Relaxed structures: Ag7In3

In Ag7In3, every Ag atom was replaced by Cu or Au. Each began in the structure of Ag7In3, and the atoms and the lattice relaxed within its symmetry.

Ag7In3 (C2), relaxed in PBE (VASP):
{"group": "C2", "cell": {"a": 10.208, "b": 5.195, "c": 7.888, "beta": 112.21}, "sites": [["Ag", "2b", 0, 0.7625, 0.5], ["Ag", "4c", 0.0948, 0.9412, 0.2009], ["Ag", "4c", 0.1996, 0.4267, 0.4047], ["Ag", "4c", 0.2008, 0.7644, 0.8938], ["In", "2a", 0, 0.4504, 0], ["In", "4c", 0.1128, 0.2612, 0.7037]]}

Ag7In3 (C2), relaxed in revTPSS (VASP):
{"group": "C2", "cell": {"a": 9.985, "b": 5.075, "c": 7.695, "beta": 112.15}, "sites": [["Ag", "2b", 0, 0.7649, 0.5], ["Ag", "4c", 0.0962, 0.939, 0.2006], ["Ag", "4c", 0.1992, 0.427, 0.4035], ["Ag", "4c", 0.2003, 0.7655, 0.8949], ["In", "2a", 0, 0.4473, 0], ["In", "4c", 0.111, 0.2624, 0.7031]]}

Cu7In3 (C2), relaxed in PBE (VASP):
{"group": "C2", "cell": {"a": 9.372, "b": 4.816, "c": 7.331, "beta": 113.65}, "sites": [["Cu", "2b", 0, 0.7575, 0.5], ["Cu", "4c", 0.0874, 0.9565, 0.2042], ["Cu", "4c", 0.2015, 0.7633, 0.883], ["Cu", "4c", 0.2088, 0.4047, 0.4124], ["In", "2a", 0, 0.4718, 0], ["In", "4c", 0.1226, 0.2607, 0.7072]]}

Au7In3 (C2), relaxed in revTPSS (VASP):
{"group": "C2", "cell": {"a": 9.977, "b": 5.082, "c": 7.803, "beta": 112.97}, "sites": [["Au", "2b", 0, 0.7627, 0.5], ["Au", "4c", 0.0889, 0.9458, 0.2013], ["Au", "4c", 0.1961, 0.4283, 0.4043], ["Au", "4c", 0.2052, 0.7562, 0.8954], ["In", "2a", 0, 0.4556, 0], ["In", "4c", 0.1166, 0.2605, 0.7054]]}

Cu7In3 (C2), held on the lattice of Ag7In3, relaxed in PBE (VASP):
{"group": "C2", "cell": {"a": 10.208, "b": 5.194, "c": 7.889, "beta": 112.21}, "sites": [["Cu", "2b", 0, 0.9285, 0.5], ["Cu", "4c", 0.0314, 0.002, 0.1789], ["Cu", "4c", 0.2128, 0.7736, 0.8808], ["Cu", "4c", 0.2469, 0.2322, 0.4221], ["In", "2a", 0, 0.4983, 0], ["In", "4c", 0.1846, 0.2788, 0.7282]]}
